Crystal record: Ti3Ge5As (C2)

Ti3Ge5As was modelled from TaGe2 (P6222) by replacing 16.7% of the Ge by As in an ordered pattern, then replacing Ta by Ti.

Method
Structure relaxed by r2SCAN in a DFT program. Relaxed separately: PBEsol, the machine-learned potential PET-MAD-S 1.6 and the hybrid HISS.

Computing times, on virtual CPUs of a shared AMD EPYC server
Method | k-points | One run
r2SCAN | 7×7×5 | 1.8 min on 1 CPU
PBEsol | 7×7×5 | 72 s on 1 CPU
r2SCAN+SOC | 7×7×5 | 2.5 min on 2 CPUs
HSE06 | 7×7×5 | 87 s on 6 CPUs
HISS | 7×7×5 | 1.7 min on 6 CPUs
PET-MAD-S 1.6 | n/a | under 1 s on 1 CPU
One run is the wall time to compute the 9-atom cell from scratch, at fixed geometry with those k-points, plus any analysis of its bands, orbitals and charges, which differs between methods.

HISS tends to make a metal's bands too wide and its moments too large, so a GGA is often nearer to measurement. HISS is a doubly range-separated hybrid on PBE, with exact exchange only at middle range. The density of states is a broadened average over interpolated bands, and can be 20% or more from the value at the Fermi level itself.

Properties
Property | r2SCAN | PBEsol | PET-MAD-S 1.6 | HISS
Formation energy (eV/atom) | −0.434 | −0.554 | −0.428 | n/a
Volume per atom (Å³) | 15.77 | 15.44 | 15.85 | 15.32
Bulk modulus (GPa) | n/a | 128 | 100 | n/a
Density of states at E_F (states/eV per atom) | 0.34 | 0.36 | n/a | 0.26
Shear modulus (GPa) | n/a | 101 | 74 | n/a
Debye temperature from elasticity (K) | n/a | 502 | 431 | n/a
Highest phonon at Γ (cm⁻¹) | 279 | 283 | 279 | n/a

It has no band gap in r2SCAN, and the states at the Fermi level are mainly Ti d and Ge p. It has none in HSE06 or HISS either.

Stability
At 0 K, r2SCAN finds no imaginary vibration at the zone centre.

Structure
The crystal is monoclinic (C2). Its primitive cell in extended XYZ format, in Å:
9
Lattice="4.9228 0 -0.0172 -2.4614 4.269 0.0086 -0.0229 0 6.7556" pbc="T T T"
As 0 1.399 0
Ge 3.658 0.711 2.264
Ge 1.238 3.56 4.489
Ge 2.461 2.871 -0.009
Ge -1.261 3.56 2.267
Ge 1.242 0.711 4.475
Ti 0 4.248 0
Ti 1.195 2.143 2.217
Ti -1.218 2.143 4.539